Tetragonal MgLa2Y from first principles

The starting structure is a calculated one from the Alexandria database (agm004222586).

How was it computed?
The geometry is from r2SCAN (our DFT code, 500 eV cutoff) under symmetry constraints. Single-point runs followed with the hybrid HSE06 (our DFT code) and LDA+SOC (GPAW). Values from PBEsol (our DFT code) follow a separate relaxation.

Computing times, on virtual CPUs of a shared AMD EPYC server
Method | k-points | One run
r2SCAN (our DFT code) | 10×10×10 | 54 s on 1 CPU
r2SCAN (VASP) | 10×10×10 | not given
PBEsol (our DFT code) | 10×10×10 | 42 s on 1 CPU
LDA+SOC (GPAW) | 10×10×10 | not given
r2SCAN+rVV10 (VASP) | 10×10×10 | not given
OFR2 (VASP) | 10×10×10 | not given
HSE06 (our DFT code) | 10×10×10 | 47 s on 12 CPUs
HISS (our DFT code) | 10×10×10 | 44 s on 12 CPUs
One run is the wall time to compute the 4-atom cell from scratch, at fixed geometry with those k-points, plus any analysis of its bands, orbitals and charges, which differs between methods.

HSE06 tends to make a metal's bands too wide and its moments too large, so a GGA is often nearer to measurement. The density of states is a broadened average over interpolated bands, and can be 20% or more from the value at the Fermi level itself.

Where are the atoms?
{"space_group": "I-4m2 (No. 119)", "abc_angstrom": [5.033, 5.033, 10.281], "angles": [90, 90, 90], "sites": [["Mg", "2c", 0, 0.5, 0.25], ["Y", "2b", 0, 0, 0.5], ["La", "2a", 0, 0, 0], ["La", "2d", 0.5, 0, 0.25]]}

What does the calculation predict?
Property | Method and value
Formation energy (eV/atom) | r2SCAN gives 0.012, PBEsol gives 0.013
Volume per atom (Å³) | r2SCAN gives 32.55, PBEsol gives 30.51
Bulk modulus (GPa) | PBEsol gives 34
Density of states at E_F (states/eV per atom) | r2SCAN gives 1.40, HSE06 gives 1.15, PBEsol gives 1.42, LDA+SOC gives 1.56
Shear modulus (GPa) | PBEsol gives 18
Debye temperature from elasticity (K) | PBEsol gives 198
Highest phonon at Γ (cm⁻¹) | PBEsol gives 192

It has no band gap in r2SCAN, and the states at the Fermi level are mainly La d and Y d. It has none in HSE06 or HISS either. The machine-learned potential SevenNet-l3i5 disagrees on the highest TO phonon at Γ, giving 109 cm⁻¹.

What is known of its stability?
At 0 K, PBEsol finds no imaginary vibration at the zone centre, though the machine-learned potential SevenNet-l3i5 finds a vibration that is very soft or unstable.